Relaxed structures: B4CO4

The outermost plane of O on both faces of a (110) film of B4CO4 was replaced by S or Se. The film has 27 atoms in its cell. They relaxed, at the in-plane lattice that an earlier step gave it.

A (110) film of B4CO4, about 12 Å thick (on the ordered crystal's own axes), relaxed in PBEsol:
27
Lattice="3.6871 0 0 -1.8435 4.0292 0 0 0 24.2414" pbc="T T F"
O 0.051 0.719 6.559
B 1.128 3.762 7.11
O 1.719 2.445 7.366
B 0.913 1.193 7.618
C -0.021 4.017 8.064
B -0.899 2.805 8.49
O -0.146 1.606 8.846
B 2.768 0.397 9.298
O 1.97 3.335 9.68
O 1.963 0.692 10.524
B -0.941 3.657 10.916
O -0.168 2.439 11.43
B 2.738 1.205 11.75
C 3.663 0 12.121
B 0.894 2.824 12.492
O 1.676 1.59 12.811
B 0.903 0.372 13.325
O 0.119 3.338 13.718
O 0.126 0.694 14.562
B 0.924 3.633 14.943
O 1.697 2.423 15.395
B 0.945 1.224 15.752
C 1.823 0.012 16.178
B -0.931 2.836 16.623
O -0.125 1.584 16.875
B 2.971 0.267 17.132
O 1.894 3.31 17.682

A (110) film of B4CO4, about 12 Å thick (on the ordered crystal's own axes), relaxed in r2SCAN:
27
Lattice="3.6871 0 0 -1.8435 4.0292 0 0 0 24.2414" pbc="T T F"
O 0.05 0.707 6.552
B 1.128 3.749 7.102
O 1.714 2.439 7.351
B 0.929 1.181 7.586
C -0.016 4.014 8.057
B -0.888 2.806 8.498
O -0.156 1.608 8.846
B 2.761 0.406 9.294
O 1.971 3.339 9.676
O 1.961 0.69 10.523
B -0.947 3.654 10.917
O -0.171 2.439 11.432
B 2.739 1.203 11.746
C 3.66 0 12.121
B 0.896 2.826 12.495
O 1.672 1.59 12.81
B 0.896 0.375 13.324
O 0.118 3.339 13.719
O 0.127 0.69 14.566
B 0.917 3.623 14.948
O 1.687 2.421 15.395
B 0.955 1.223 15.743
C 1.828 0.016 16.184
B -0.914 2.849 16.656
O -0.13 1.59 16.89
B 2.972 0.28 17.139
O 1.894 3.322 17.689

A (110) film of B4CO4, about 12 Å thick (on the ordered crystal's own axes), with S for the outermost O, relaxed in PBEsol:
27
Lattice="3.6871 0 0 -1.8435 4.0292 0 0 0 24.1241" pbc="T T F"
S 0.062 0.781 5.887
B 1.035 3.661 6.969
O 1.726 2.439 7.388
B 0.926 1.205 7.585
C -0.025 4.002 8.003
B -0.907 2.797 8.437
O -0.141 1.575 8.754
B 2.771 0.369 9.232
O 1.979 3.324 9.634
O 1.976 0.69 10.461
B -0.93 3.656 10.86
O -0.154 2.438 11.371
B 2.751 1.204 11.688
C 3.675 0 12.062
B 0.907 2.825 12.436
O 1.689 1.591 12.753
B 0.914 0.373 13.264
O 0.132 3.34 13.663
O 0.136 0.705 14.49
B 0.927 3.66 14.892
O 1.703 2.454 15.37
B 0.936 1.232 15.687
C 1.818 0.027 16.121
B -0.918 2.824 16.539
O -0.118 1.59 16.737
B 2.878 0.368 17.155
S 1.905 3.248 18.238

A (110) film of B4CO4, about 12 Å thick (on the ordered crystal's own axes), with S for the outermost O, relaxed in r2SCAN:
27
Lattice="3.6871 0 0 -1.8435 4.0292 0 0 0 24.1241" pbc="T T F"
S 0.055 0.77 5.876
B 1.035 3.655 6.966
O 1.723 2.438 7.386
B 0.937 1.2 7.567
C -0.023 3.999 7.998
B -0.903 2.798 8.439
O -0.145 1.576 8.75
B 2.766 0.375 9.229
O 1.981 3.327 9.632
O 1.976 0.689 10.46
B -0.934 3.653 10.861
O -0.155 2.438 11.372
B 2.755 1.203 11.684
C 3.675 0 12.062
B 0.911 2.827 12.44
O 1.688 1.591 12.752
B 0.909 0.376 13.263
O 0.133 3.34 13.664
O 0.137 0.702 14.493
B 0.923 3.654 14.895
O 1.698 2.453 15.374
B 0.941 1.231 15.685
C 1.82 0.03 16.126
B -0.906 2.829 16.557
O -0.12 1.591 16.738
B 2.878 0.375 17.158
S 1.898 3.259 18.248

A (110) film of B4CO4, about 12 Å thick (on the ordered crystal's own axes), with Se for the outermost O, relaxed in PBEsol:
27
Lattice="3.6871 0 0 -1.8435 4.0292 0 0 0 24.1241" pbc="T T F"
Se 0.068 0.787 5.712
B 1.002 3.626 6.942
O 1.728 2.435 7.401
B 0.93 1.206 7.599
C -0.025 3.998 8.003
B -0.909 2.797 8.439
O -0.139 1.569 8.746
B 2.772 0.362 9.23
O 1.982 3.322 9.636
O 1.979 0.689 10.46
B -0.926 3.656 10.86
O -0.15 2.438 11.371
B 2.755 1.204 11.687
C 3.678 0 12.062
B 0.911 2.825 12.437
O 1.693 1.591 12.753
B 0.917 0.373 13.264
O 0.136 3.34 13.664
O 0.138 0.707 14.488
B 0.928 3.667 14.894
O 1.705 2.46 15.378
B 0.934 1.233 15.685
C 1.819 0.031 16.122
B -0.914 2.823 16.525
O -0.116 1.594 16.723
B 2.845 0.403 17.182
Se 1.912 3.242 18.412

A (110) film of B4CO4, about 12 Å thick (on the ordered crystal's own axes), with Se for the outermost O, relaxed in r2SCAN:
27
Lattice="3.6871 0 0 -1.8435 4.0292 0 0 0 24.1241" pbc="T T F"
Se 0.056 0.774 5.7
B 1.005 3.622 6.943
O 1.725 2.435 7.401
B 0.941 1.202 7.582
C -0.023 3.996 7.998
B -0.905 2.797 8.44
O -0.143 1.569 8.742
B 2.767 0.369 9.226
O 1.984 3.325 9.634
O 1.98 0.688 10.459
B -0.93 3.653 10.861
O -0.151 2.438 11.372
B 2.759 1.202 11.683
C 3.679 0 12.062
B 0.915 2.827 12.441
O 1.692 1.591 12.752
B 0.913 0.376 13.263
O 0.137 3.341 13.665
O 0.14 0.704 14.49
B 0.924 3.66 14.898
O 1.701 2.46 15.382
B 0.939 1.232 15.684
C 1.82 0.033 16.126
B -0.903 2.827 16.542
O -0.118 1.595 16.723
B 2.848 0.407 17.181
Se 1.9 3.255 18.424
